Relaxed structures: Cd4Zn4S3Se5

The amount of Ag in Cd4Zn4S3Se5 was varied, by putting it in place of one Cd atom (site 2 of 4) in cells of 48 and 16 atoms. In each cell the atoms and the lattice relaxed.

Cd4Zn4S3Se5 (P3m1), relaxed in HSE06 (our DFT code):
{"group": "P3m1", "cell": {"a": 4.107, "c": 27.104}, "sites": [["Cd", "1b", "1/3", "2/3", 0.2501], ["Cd", "1b", "1/3", "2/3", 0.514], ["Cd", "1c", "2/3", "1/3", 0.1127], ["Cd", "1c", "2/3", "1/3", 0.3765], ["S", "1b", "1/3", "2/3", 0.0801], ["S", "1b", "1/3", "2/3", 0.3436], ["S", "1b", "1/3", "2/3", 0.6077], ["Se", "1b", "1/3", "2/3", 0.8438], ["Se", "1c", "2/3", "1/3", 0.2104], ["Se", "1c", "2/3", "1/3", 0.4742], ["Se", "1c", "2/3", "1/3", 0.7234], ["Se", "1c", "2/3", "1/3", 0.9642], ["Zn", "1b", "1/3", "2/3", 0.7525], ["Zn", "1b", "1/3", "2/3", 0.9934], ["Zn", "1c", "2/3", "1/3", 0.6322], ["Zn", "1c", "2/3", "1/3", 0.8729]]}

Cd4Zn4S3Se5 (P3m1), relaxed in rev-vdW-DF2 (CP2K):
{"group": "P3m1", "cell": {"a": 4.125, "c": 27.388}, "sites": [["Cd", "1b", "1/3", "2/3", 0.25], ["Cd", "1b", "1/3", "2/3", 0.5146], ["Cd", "1c", "2/3", "1/3", 0.1124], ["Cd", "1c", "2/3", "1/3", 0.3767], ["S", "1b", "1/3", "2/3", 0.0792], ["S", "1b", "1/3", "2/3", 0.3432], ["S", "1b", "1/3", "2/3", 0.6083], ["Se", "1b", "1/3", "2/3", 0.8441], ["Se", "1c", "2/3", "1/3", 0.2096], ["Se", "1c", "2/3", "1/3", 0.474], ["Se", "1c", "2/3", "1/3", 0.7232], ["Se", "1c", "2/3", "1/3", 0.9644], ["Zn", "1b", "1/3", "2/3", 0.7531], ["Zn", "1b", "1/3", "2/3", 0.9936], ["Zn", "1c", "2/3", "1/3", 0.6316], ["Zn", "1c", "2/3", "1/3", 0.8736]]}

Ag substituting for Cd (site 2 of 4) in Cd4Zn4S3Se5 (P3m1), 8.33% Ag, relaxed in r2SCAN (our DFT code):
{"group": "P31m", "cell": {"a": 7.041, "c": 27.179}, "sites": [["Ag", "1a", 0, 0, 0.7452], ["Cd", "1a", 0, 0, 0.4854], ["Cd", "2b", "1/3", "2/3", 0.4841], ["Cd", "2b", "1/3", "2/3", 0.7507], ["Cd", "3c", 0, 0.6666, 0.6229], ["Cd", "3c", 0, 0.6668, 0.8876], ["S", "1a", 0, 0, 0.3917], ["S", "1a", 0, 0, 0.6548], ["S", "1a", 0, 0, 0.9219], ["S", "2b", "1/3", "2/3", 0.3909], ["S", "2b", "1/3", "2/3", 0.6578], ["S", "2b", "1/3", "2/3", 0.9217], ["Se", "1a", 0, 0, 0.1565], ["Se", "2b", "1/3", "2/3", 0.1567], ["Se", "3c", 0, 0.665, 0.5256], ["Se", "3c", 0, 0.6665, 0.0369], ["Se", "3c", 0, 0.6669, 0.2763], ["Se", "3c", 0, 0.6767, 0.7905], ["Zn", "1a", 0, 0, 0.0076], ["Zn", "1a", 0, 0, 0.247], ["Zn", "2b", "1/3", "2/3", 0.0074], ["Zn", "2b", "1/3", "2/3", 0.2471], ["Zn", "3c", 0, 0.6665, 0.1273], ["Zn", "3c", 0, 0.6674, 0.3669]]}

Ag substituting for Cd (site 2 of 4) in Cd4Zn4S3Se5 (P3m1), 8.33% Ag, relaxed in PBEsol (our DFT code):
{"group": "P31m", "cell": {"a": 6.988, "c": 26.955}, "sites": [["Ag", "1a", 0, 0, 0.2551], ["Cd", "1a", 0, 0, 0.5144], ["Cd", "2b", "1/3", "2/3", 0.2493], ["Cd", "2b", "1/3", "2/3", 0.5156], ["Cd", "3c", 0, 0.3332, 0.1129], ["Cd", "3c", 0, 0.3333, 0.3768], ["S", "1a", 0, 0, 0.0788], ["S", "1a", 0, 0, 0.3447], ["S", "1a", 0, 0, 0.6079], ["S", "2b", "1/3", "2/3", 0.0791], ["S", "2b", "1/3", "2/3", 0.3421], ["S", "2b", "1/3", "2/3", 0.6087], ["Se", "1a", 0, 0, 0.8435], ["Se", "2b", "1/3", "2/3", 0.8433], ["Se", "3c", 0, 0.3215, 0.21], ["Se", "3c", 0, 0.3331, 0.7233], ["Se", "3c", 0, 0.3335, 0.9635], ["Se", "3c", 0, 0.3349, 0.474], ["Zn", "1a", 0, 0, 0.7528], ["Zn", "1a", 0, 0, 0.9929], ["Zn", "2b", "1/3", "2/3", 0.7526], ["Zn", "2b", "1/3", "2/3", 0.9931], ["Zn", "3c", 0, 0.3327, 0.6325], ["Zn", "3c", 0, 0.3335, 0.8728]]}

Ag substituting for Cd (site 2 of 4) in Cd4Zn4S3Se5 (P3m1), 8.33% Ag, relaxed in HSE06 (our DFT code):
{"group": "P31m", "cell": {"a": 7.079, "c": 27.215}, "sites": [["Ag", "1a", 0, 0, 0.254], ["Cd", "1a", 0, 0, 0.5137], ["Cd", "2b", "1/3", "2/3", 0.25], ["Cd", "2b", "1/3", "2/3", 0.5147], ["Cd", "3c", 0, 0.3322, 0.3768], ["Cd", "3c", 0, 0.3334, 0.1127], ["S", "1a", 0, 0, 0.0795], ["S", "1a", 0, 0, 0.345], ["S", "1a", 0, 0, 0.6074], ["S", "2b", "1/3", "2/3", 0.0796], ["S", "2b", "1/3", "2/3", 0.3427], ["S", "2b", "1/3", "2/3", 0.608], ["Se", "1a", 0, 0, 0.8436], ["Se", "2b", "1/3", "2/3", 0.8435], ["Se", "3c", 0, 0.3252, 0.2101], ["Se", "3c", 0, 0.3332, 0.7233], ["Se", "3c", 0, 0.3334, 0.9638], ["Se", "3c", 0, 0.3347, 0.4742], ["Zn", "1a", 0, 0, 0.7526], ["Zn", "1a", 0, 0, 0.9932], ["Zn", "2b", "1/3", "2/3", 0.7525], ["Zn", "2b", "1/3", "2/3", 0.9932], ["Zn", "3c", 0, 0.3328, 0.6323], ["Zn", "3c", 0, 0.3334, 0.8728]]}

Ag substituting for Cd (site 2 of 4) in Cd4Zn4S3Se5 (P3m1), 8.33% Ag, relaxed in rev-vdW-DF2 (CP2K):
{"group": "P31m", "cell": {"a": 7.108, "c": 27.503}, "sites": [["Ag", "1a", 0, 0, 0.2569], ["Cd", "1a", 0, 0, 0.5147], ["Cd", "2b", "1/3", "2/3", 0.2486], ["Cd", "2b", "1/3", "2/3", 0.517], ["Cd", "3c", 0, 0.3351, 0.1121], ["Cd", "3c", 0, 0.3351, 0.3776], ["S", "1a", 0, 0, 0.0784], ["S", "1a", 0, 0, 0.3463], ["S", "1a", 0, 0, 0.6086], ["S", "2b", "1/3", "2/3", 0.0772], ["S", "2b", "1/3", "2/3", 0.3419], ["S", "2b", "1/3", "2/3", 0.61], ["Se", "1a", 0, 0, 0.843], ["Se", "2b", "1/3", "2/3", 0.8431], ["Se", "3c", 0, 0.3198, 0.2093], ["Se", "3c", 0, 0.3323, 0.9624], ["Se", "3c", 0, 0.3331, 0.7238], ["Se", "3c", 0, 0.3361, 0.4749], ["Zn", "1a", 0, 0, 0.753], ["Zn", "1a", 0, 0, 0.9935], ["Zn", "2b", "1/3", "2/3", 0.7531], ["Zn", "2b", "1/3", "2/3", 0.9914], ["Zn", "3c", 0, 0.3316, 0.6334], ["Zn", "3c", 0, 0.3329, 0.8718]]}

Ag substituting for Cd (site 2 of 4) in Cd4Zn4S3Se5 (P3m1), 25% Ag, relaxed in r2SCAN (our DFT code):
16
Lattice="4.0389 0 0 -2.0195 3.4978 0 0 0 27.2579" pbc="T T T"
S 0 2.332 2.138
Cd 2.019 1.166 3.096
Se 2.019 1.166 5.73
Ag 0 2.332 6.82
S 0 2.332 9.316
Cd 2.019 1.166 10.24
Se 2.019 1.166 12.914
Cd 0 2.332 14.058
S 0 2.332 16.594
Zn 2.019 1.166 17.266
Se 2.019 1.166 19.727
Zn 0 2.332 20.535
Se 0 2.332 22.992
Zn 2.019 1.166 23.802
Se 2.019 1.166 26.257
Zn 0 2.332 27.07

Ag substituting for Cd (site 2 of 4) in Cd4Zn4S3Se5 (P3m1), 25% Ag, relaxed in PBEsol (our DFT code):
16
Lattice="4.0078 0 0 -2.0039 3.4709 0 0 0 27.0231" pbc="T T T"
S 0 2.314 2.144
Cd 2.004 1.157 3.093
Se 2.004 1.157 5.703
Ag 0 2.314 6.761
S 0 2.314 9.219
Cd 2.004 1.157 10.136
Se 2.004 1.157 12.786
Cd 0 2.314 13.925
S 0 2.314 16.437
Zn 2.004 1.157 17.096
Se 2.004 1.157 19.546
Zn 0 2.314 20.352
Se 0 2.314 22.795
Zn 2.004 1.157 23.604
Se 2.004 1.157 26.044
Zn 0 2.314 26.856

Ag substituting for Cd (site 2 of 4) in Cd4Zn4S3Se5 (P3m1), 25% Ag, relaxed in rev-vdW-DF2 (CP2K):
16
Lattice="4.0751 0 0 -2.0375 3.5291 0 0 0 27.597" pbc="T T T"
S 0 2.353 2.162
Cd 2.038 1.176 3.138
Se 2.038 1.176 5.79
Ag 0 2.353 6.907
S 0 2.353 9.413
Cd 2.038 1.176 10.357
Se 2.038 1.176 13.067
Cd 0 2.353 14.241
S 0 2.353 16.809
Zn 2.038 1.176 17.486
Se 2.038 1.176 19.971
Zn 0 2.353 20.792
Se 0 2.353 23.276
Zn 2.038 1.176 24.104
Se 2.038 1.176 26.587
Zn 0 2.353 27.421
